Computed properties of VCrCN (Pmm2)

This crystal was modelled from VWCN (Pmm2; itself made from WN by substitution) by replacing W by Cr.

The geometry is from PBEsol (VASP, 520 eV cutoff) under symmetry constraints. Values from the machine-learned potential SevenNet-l3i5 follow a separate relaxation.

Computing times, on virtual CPUs of a shared server
Method | k-points | One run
PBEsol (VASP) | 14×15×8 | 81 s on 1 CPU
revTPSS (VASP) | 14×15×8 | 4.9 min on 1 CPU
SevenNet-l3i5 | n/a | 5.3 s on 1 CPU
One run is the wall time to compute the 4-atom cell from scratch, at fixed geometry with those k-points, plus any analysis of its bands, orbitals and charges, which differs between methods.

The properties listed below are for a state with no moment on Cr. The formation energy's elemental references include diamond-cubic C. The Fermi velocity is from interpolated bands, which at times puts it 10 to 20% too low. The density of states is a broadened average over interpolated bands, and can be 20% or more from the value at the Fermi level itself.

The crystal is orthorhombic (Pmm2). Its primitive cell in JSON:
{"lattice_angstrom": [[2.7097, 0.0, 0.0], [0.0, 2.6036, 0.0], [0.0, 0.0, 4.687]], "species": ["C", "N", "V", "Cr"], "fractional": [[0.0, 0.0, 0.8257], [0.5, 0.0, 0.3376], [0.5, 0.5, 0.0025], [0.0, 0.5, 0.5008]]}

Formation energy (eV/atom): PBEsol gives −0.656, SevenNet-l3i5 gives −0.574
Volume per atom (Å³): PBEsol gives 8.27, SevenNet-l3i5 gives 8.75
Density of states at E_F (states/eV per atom): PBEsol gives 0.23
Mean Fermi velocity (10⁵ m/s): PBEsol gives 2.9

It has no band gap in PBEsol, and the states at the Fermi level are mainly Cr d and V d.

At 0 K, SevenNet-l3i5 finds it unstable, with imaginary vibration at the zone centre (down to 161i cm⁻¹).